Tetragonal CuHfP2 from first principles

CuHfP2 was modelled from CuZrP2 (P4/nmm) by replacing Zr by Hf.

The geometry is from r2SCAN (our DFT code, 500 eV cutoff) under symmetry constraints. Values from PBEsol (our DFT code) and the machine-learned potential MACE-MPA-0 follow a separate relaxation.

Computing times, on virtual CPUs of a shared AMD EPYC server
Method | k-points | One run
r2SCAN (our DFT code) | 11×11×5 | 67 s on 1 CPU
PBEsol (our DFT code) | 11×11×5 | 36 s on 1 CPU
MS-B86bl (VASP) | 11×11×5 | not given
MS2 (GPAW) | 11×11×5 | not given
HSE06 (our DFT code) | 9×9×4 | 74 s on 6 CPUs
MACE-MPA-0 | n/a | under 1 s on 1 CPU
One run is the wall time to compute the 8-atom cell from scratch, at fixed geometry with those k-points, plus any analysis of its bands, orbitals and charges, which differs between methods.

The formation energy's elemental references include orthorhombic P. The resistivity is only the part that phonons cause in a perfect, ordered crystal, by the Boltzmann equation with harmonic phonons and no thermal expansion. In tests, half of 74 compounds measured 1.1 to 2 times r2SCAN's value, or 1.2 to 2.1 times PBEsol's, in part from their defects. A quarter measured more, carbides often several times as much, and a few about a third less than was computed. Spin-orbit coupling is left out, and can matter with Hf: in tests with Ta, W, Re, Ir and Pt, leaving it out put the resistivity 4 to 36% low. The mean over directions is the inverse of the mean conductivity, and is near a polycrystal's value.

{"space_group": "P4/nmm (No. 129, origin choice 1)", "abc_angstrom": [3.574, 3.574, 9.258], "angles": [90, 90, 90], "sites": [["P", "2b", 0, 0, 0.5], ["P", "2c", 0, 0.5, 0.1755], ["Cu", "2a", 0, 0, 0], ["Hf", "2c", 0.5, 0, 0.285]]}

Property | r2SCAN | PBEsol | MACE-MPA-0
Formation energy (eV/atom) | −0.758 | −0.783 | −0.738
Volume per atom (Å³) | 14.78 | 14.40 | 15.09
Resistivity from phonons at 300 K (mean over directions), in μΩ cm | 25.1 | 22.2 | n/a
Bulk modulus (GPa) | n/a | 153 | 124

It has no band gap in r2SCAN. It has none in HSE06 either.

At 0 K, r2SCAN finds no imaginary vibration in a supercell of 256 atoms.